La3Hf2ScGa6 (Cmmm)

La3Hf2ScGa6 was derived from LaScGa2 (P4/mmm) by replacing 66.7% of the Sc by Hf in an ordered pattern.

Structure relaxed by r2SCAN in our DFT code. Relaxed separately: the hybrid HISS (our DFT code), PBEsol (our DFT code) and the machine-learned potential PET-MAD-S 1.6.

Computing times, on virtual CPUs of a shared AMD EPYC server
Method | k-points | One run
r2SCAN (our DFT code) | 7×5×7 | 2.5 min on 1 CPU
PBEsol (our DFT code) | 7×5×7 | 79 s on 1 CPU
HISS (our DFT code) | 7×5×7 | 56 s on 16 CPUs
PET-MAD-S 1.6 | n/a | under 1 s on 1 CPU
One run is the wall time to compute the 12-atom cell from scratch, at fixed geometry with those k-points, plus any analysis of its bands, orbitals and charges, which differs between methods.

A machine-learned potential finds that this structure, once disturbed, distorts and gains at least 9 meV per atom. HISS tends to make a metal's bands too wide and its moments too large, so a GGA is often nearer to measurement. HISS is a doubly range-separated hybrid on PBE, with exact exchange only at middle range. The density of states is a broadened average over interpolated bands, and can be 20% or more from the value at the Fermi level itself.

{"space_group": "Cmmm (No. 65)", "abc_angstrom": [5.062, 15.091, 6.963], "angles": [90, 90, 90], "sites": [["Hf", "4j", 0, 0.3339, 0.5], ["Sc", "2d", 0, 0, 0.5], ["Ga", "8n", 0, 0.1674, 0.2995], ["Ga", "4l", 0, 0.5, 0.2971], ["La", "4i", 0, 0.3342, 0], ["La", "2a", 0, 0, 0]]}

At 0 K, r2SCAN finds it unstable, with imaginary vibration at the zone centre (down to 42i cm⁻¹).

Formation energy (eV/atom): r2SCAN gives −0.530, PBEsol gives −0.505, PET-MAD-S 1.6 gives −0.514
Volume per atom (Å³): r2SCAN gives 22.16, HISS gives 22.26, PBEsol gives 21.41, PET-MAD-S 1.6 gives 22.19
Density of states within 0.4 eV of E_F (states/eV per atom): r2SCAN gives 0.69, HISS gives 0.54, PBEsol gives 0.74

It has no band gap in r2SCAN. It has none in HISS either. VdW-DF2 in the program VASP disagrees on the volume per atom, giving 24.14 Å³.